Computed properties of P2S3 (P-1)

The starting structure is that of As2S3 (P-1), with As replaced by P.

How was it computed?
PBE+D3(BJ): plane-wave DFT (VASP), gave the structure
PBE0@PBE: hybrid DFT (GPAW), at the PBE+D3(BJ) geometry

Computing times, on virtual CPUs of a shared server
Method | k-points | One run
PBE+D3(BJ) (VASP) | 4×3×2 | not given
GLLB-SC (GPAW) | 4×3×2 | 5.4 min on 2 CPUs
PBE0@PBE (GPAW) | 2×2×1 | 98 s on 4 CPUs
One run is the wall time to compute the 20-atom cell from scratch, at fixed geometry with those k-points, plus any analysis of its bands, orbitals and charges, which differs between methods.

The PBE0@PBE k-mesh misses a band edge, which was reached by a step of 0.15 eV along the PBE+D3(BJ) bands. The formation energy's elemental references include orthorhombic P and the S8 molecule. In PBE+D3(BJ), the conduction edge lies off the points of symmetry and was only roughly located, which at times puts the electron mass 10% or more off.

What does the calculation predict?
Band gap (eV): PBE+D3(BJ) gives 1.71, PBE0@PBE gives 3.28
Formation energy (eV/atom): PBE+D3(BJ) gives −0.215
Volume per atom (Å³): PBE+D3(BJ) gives 22.09
Harmonic-mean electron mass (m_e): PBE+D3(BJ) gives 1.014

In PBE+D3(BJ) the gap is indirect; the valence edge is mainly S p; the conduction edge is mainly S p and P p.

What is known of its stability?
At 0 K, the machine-learned potential PET-MAD-S 1.6+D3(BJ) finds almost no stiffness against one strain.

Where are the atoms?
The crystal is triclinic (P-1). Its primitive cell in extended XYZ format, in Å:
20
Lattice="5.5335 -0.0037 0.0985 0.0075 8.4895 0.198 2.4781 2.175 9.5008" pbc="T T T"
P 4.219 6.052 3.242
P 3.8 4.609 6.556
P 1.498 7.342 1.807
P 6.521 3.319 7.99
P 3.978 3.085 1.771
P 4.041 7.576 8.027
P 1.21 1.801 3.102
P 6.809 8.86 6.695
S 0.904 0.862 1.187
S 7.115 9.799 8.61
S 3.413 7.921 2.539
S 4.606 2.74 7.258
S 2.048 3.675 2.451
S 5.971 6.985 7.347
S 6.119 6.847 3.801
S 1.9 3.813 5.996
S 4.825 2.593 3.695
S 3.194 8.067 6.103
S 4.594 5.086 1.352
S 3.425 5.575 8.445